Relaxed structures: YSc2In3N6

In YSc2In3N6, every In atom was replaced by Al or Ga. Each began in the structure of YSc2In3N6, and the atoms and the lattice relaxed within its symmetry.

YSc2Al3N6 (Cm), relaxed in r2SCAN (VASP):
{"group": "Cm", "cell": {"a": 16.091, "b": 3.082, "c": 5.452, "beta": 108.83}, "sites": [["Al", "2a", 0.1731, 0, 0.8693], ["Al", "2a", 0.3355, 0, 0.68], ["Al", "2a", 0.4952, 0.5, 0.0073], ["N", "2a", 0.078, 0, 0.3659], ["N", "2a", 0.0944, 0.5, 0.9147], ["N", "2a", 0.2479, 0.5, 0.7546], ["N", "2a", 0.2517, 0, 0.2432], ["N", "2a", 0.4067, 0.5, 0.6068], ["N", "2a", 0.4175, 0, 0.0518], ["Sc", "2a", 0.1675, 0.5, 0.3362], ["Sc", "2a", 0.3315, 0.5, 0.1569], ["Y", "2a", 0.0008, 0.5, 0.5133]]}

YSc2Ga3N6 (Cm), unstable to distortion according to a learned potential, relaxed in r2SCAN (VASP):
{"group": "Cm", "cell": {"a": 16.196, "b": 3.113, "c": 5.599, "beta": 106.47}, "sites": [["Ga", "2a", 0.0067, 0, 0.0401], ["Ga", "2a", 0.1726, 0, 0.8603], ["Ga", "2a", 0.339, 0, 0.6873], ["N", "2a", 0.0827, 0, 0.3935], ["N", "2a", 0.0861, 0.5, 0.9242], ["N", "2a", 0.2461, 0, 0.2147], ["N", "2a", 0.2478, 0.5, 0.7432], ["N", "2a", 0.3987, 0.5, 0.5637], ["N", "2a", 0.4194, 0, 0.0568], ["Sc", "2a", 0.1708, 0.5, 0.3406], ["Sc", "2a", 0.3306, 0.5, 0.1493], ["Y", "2a", 0.4995, 0, 0.5263]]}

YSc2Ga3N6 (Cm), held on the lattice of YSc2In3N6, relaxed in r2SCAN (VASP):
{"group": "Cm", "cell": {"a": 17.072, "b": 3.299, "c": 5.686, "beta": 108.86}, "sites": [["Ga", "2a", 0.1924, 0, 0.7988], ["Ga", "2a", 0.349, 0, 0.7181], ["Ga", "2a", 0.4939, 0.5, 0.9659], ["N", "2a", 0.0564, 0.5, 0.9659], ["N", "2a", 0.1015, 0, 0.4868], ["N", "2a", 0.2319, 0, 0.1693], ["N", "2a", 0.2605, 0.5, 0.7358], ["N", "2a", 0.4063, 0, 0.0923], ["N", "2a", 0.4088, 0.5, 0.602], ["Sc", "2a", 0.1631, 0.5, 0.2948], ["Sc", "2a", 0.3285, 0.5, 0.1577], ["Y", "2a", 0.0075, 0.5, 0.5125]]}
